Crystal record: Ca2MgMn3 (Ama2)

The starting structure is that of Mg2Tb (P63/mmc), with the Mg on one of its sites replaced by Mn, and Tb replaced by Ca.

VASP relaxed the atoms and the lattice in PBE, with PBE PAW potentials (Mg, Ca_pv, Mn_pv), a 520 eV cutoff, Gaussian smearing of 0.1 eV and 6×6×3 k-points along the computed cell's own vectors. The spins are collinear and spin–orbit coupling is left out, so no moment has an orbital part. An atom's moment is the part within a sphere round it, so the atoms' moments needn't add up to the cell's. In a test, such moments on V to Ni lay typically 0.2 to 0.4 μB from measured ordered moments. In a test, a search of spin orders like the one below ended with antiparallel spins for three in four known antiferromagnets, and with parallel ones for seven in eight ferromagnets.

Computing times, on virtual CPUs of a shared server
Method | k-points | Work | Runs | Total CPU time
PBE (VASP) | 6×6×3 | 1 cell of 12 atoms, relaxed | 9 | 4.7 h
A total includes any relaxation, mostly from another method's geometry, and further runs for band edges, spin states, other properties or references, whose cells and meshes can differ.

The relaxed crystal lies within 0.1 Å of the higher symmetry Cmcm. In a test of crystals so near a higher symmetry, about one in twenty had stopped over 1 meV per atom short of its minimum. The PBE formation energy is against the pure elements, each relaxed by the same method, and has no fitted corrections. In a test on known compounds, such values lay typically 0.05 eV per atom from measured enthalpies, and over 0.18 in one case of ten.

The crystal is orthorhombic (Ama2). Its 12-atom cell in fractional coordinates:
a, b, c = 5.557, 5.513, 9.761 Å; α, β, γ = 90°, 90°, 119.74°
Mg 0 0.0017 0.5
Mg 0 0.0017 0
Ca 0.6687 0.3344 0.5694
Ca 0.3313 0.6657 0.0694
Ca 0.3313 0.6657 0.4306
Ca 0.6687 0.3344 0.9306
Mn 0.6764 0.8381 0.75
Mn 0.8166 0.6519 0.25
Mn 0.8304 0.17 0.25
Mn 0.1834 0.8352 0.75
Mn 0.1696 0.3396 0.75
Mn 0.3236 0.1616 0.25

Spin moments in μB, in the same order of atoms:
PBE: 0.00 0.00 −0.02 0.02 0.02 −0.02 3.41 3.57 −3.43 −3.57 3.43 −3.41

Property | Method and value
Net spin moment of the 12-atom cell | PBE gives 0.00 μB
Formation energy | PBE gives 0.323 eV/atom
Volume | PBE gives 21.64 Å³ per atom

In PBE the state given has antiparallel spins that cancel, and no gap or one of under 0.1 eV. Its spins started with sizes of 4 μB on Mn. The crystal was first relaxed from a start with parallel spins, and two other patterns of signs were then tried at that geometry. The lower lay 82 meV per atom of Mn below the first state, so it was relaxed in its turn and is the one given. The first had parallel spins, with a net moment of 20.59 μB for this cell. An order that wasn't tried may lie lower. The relaxation kept the symmetry of the atoms and their starting spins. Any distortions of under 0.02 Å were then averaged out. The crystal started in the space group P63/mmc and ended in Ama2. That change may belong to this one state at 0 K, and need not be seen in a sample.

As the formation energy is positive, the crystal is unstable against its elements in this method.